Relaxed structures: GeS2

The crystal structure of GeS2 was changed from I-42d to P42/nmc or pyrite. The composition was held, and the atoms and the lattice relaxed within each structure's symmetry.

GeS2 (I-42d), relaxed in vdW-DF-cx (SIESTA):
{"group": "I-42d", "cell": {"a": 5.322, "c": 9.586}, "sites": [["Ge", "4a", 0, 0, 0], ["S", "8d", 0.2373, 0.75, 0.625]]}

GeS2 (Pa-3), relaxed in LDA (Quantum ESPRESSO):
{"group": "Pa-3", "cell": {"a": 5.916}, "sites": [["Ge", "4a", 0, 0, 0], ["S", "8c", 0.1487, 0.6487, 0.8513]]}

GeS2 (Pa-3), relaxed in vdW-DF-cx (SIESTA):
{"group": "Pa-3", "cell": {"a": 6.045}, "sites": [["Ge", "4a", 0, 0, 0], ["S", "8c", 0.1461, 0.6461, 0.8539]]}
